Computed properties of CdZnSiS4 (Imma)

This crystal was modelled from CdZnGeS4 (Imma; itself made from CdGa2O4 by substitution) by replacing Ge by Si.

We optimised the atoms and lattice with plane-wave PBE, keeping the symmetry. We then ran the hybrid HSE03 on the result. For comparison we relaxed it with the machine-learned potential PET-MAD-S 1.6+D3(BJ).

Computing times, on virtual CPUs of a shared Intel Xeon (Granite Rapids) server
Method | k-points | One run
PBE | 4×4×4 | 65 s on 1 CPU
r2SCAN | 4×4×4 | 47 s on 1 CPU
HSE03 | 3×3×3 | 3.6 min on 2 CPUs
PET-MAD-S 1.6+D3(BJ) | n/a | under 1 s on 1 CPU
One run is the wall time to compute the 14-atom cell from scratch, at fixed geometry with those k-points, plus any analysis of its bands, orbitals and charges, which differs between methods.

The HSE03 k-mesh misses a band edge, which was reached by a step of 0.09 eV along the PBE bands. The formation energy's elemental references include the S8 molecule.

The crystal is orthorhombic (Imma). Its primitive cell in fractional coordinates:
a, b, c = 7.367, 7.367, 7.367 Å; α, β, γ = 121.17°, 120.65°, 88.43°
S 0.2834 0.7524 0.5309
S 0.2834 0.8089 0.0255
S 0.2785 0.2476 0.0309
S 0.2834 0.2578 0.4745
S 0.7215 0.7524 0.9691
S 0.7166 0.7422 0.5255
S 0.7166 0.2476 0.4691
S 0.7166 0.1911 0.9745
Zn 0.5 0 0.5
Zn 0 0 0
Si 0.5 0 0
Si 0.5 0.5 0.5
Cd 0.8552 0.6052 0.25
Cd 0.1448 0.3948 0.75

Method | Band gap (eV) | Formation energy (eV/atom) | Volume per atom (Å³) | Bulk modulus (GPa)
PBE | 0.57 | −0.501 | 19.91 | 73
HSE03 | 1.34 | n/a | n/a | n/a
PET-MAD-S 1.6+D3(BJ) | n/a | −0.727 | 19.10 | 86

In PBE the gap is indirect; the valence edge is mainly S p.

At 0 K, PBE finds no imaginary vibration at the zone centre.